Relaxed structures: CuAgInSn

Biaxial strain was applied to CuAgInSn in the (10-10) plane. Positive strain is tensile. The atoms and the rest of the lattice relaxed, so that the only stress is the imposed one.

CuAgInSn (P3m1), +1% biaxial strain in the (10-10) plane, relaxed in PBEsol (GPAW) (doubtful):
{"group": "Cm", "cell": {"a": 7.315, "b": 4.312, "c": 5.307, "beta": 90.21}, "sites": [["Ag", "2a", 0.4974, 0.5, 0.8107], ["Cu", "2a", 0.3331, 0, 0.0113], ["In", "2a", 0.3334, 0, 0.5193], ["Sn", "2a", 0.1694, 0.5, 0.1586]]}

CuAgInSn (P3m1), +2% biaxial strain in the (10-10) plane, relaxed in PBEsol (GPAW) (doubtful):
{"group": "Cm", "cell": {"a": 7.249, "b": 4.355, "c": 5.359, "beta": 90.42}, "sites": [["Ag", "2a", 0.005, 0, 0.1889], ["Cu", "2a", 0.167, 0.5, 0.9892], ["In", "2a", 0.1666, 0.5, 0.4807], ["Sn", "2a", 0.3281, 0, 0.8412]]}

CuAgInSn (P3m1), +3% biaxial strain in the (10-10) plane, relaxed in PBEsol (GPAW):
{"group": "Cm", "cell": {"a": 7.172, "b": 4.398, "c": 5.412, "beta": 90.51}, "sites": [["Ag", "2a", 0.4925, 0.5, 0.811], ["Cu", "2a", 0.3328, 0, 0.0101], ["In", "2a", 0.3334, 0, 0.5193], ["Sn", "2a", 0.1746, 0.5, 0.1596]]}

CuAgInSn (P3m1), +3% biaxial strain in the (10-10) plane, other dimensions held, relaxed in PBEsol (GPAW):
{"group": "Cm", "cell": {"a": 7.395, "b": 4.398, "c": 5.412, "beta": 90.0}, "sites": [["Ag", "2a", 0.003, 0, 0.8177], ["Cu", "2a", 0.167, 0.5, 0.0114], ["In", "2a", 0.1666, 0.5, 0.5204], ["Sn", "2a", 0.3301, 0, 0.1505]]}
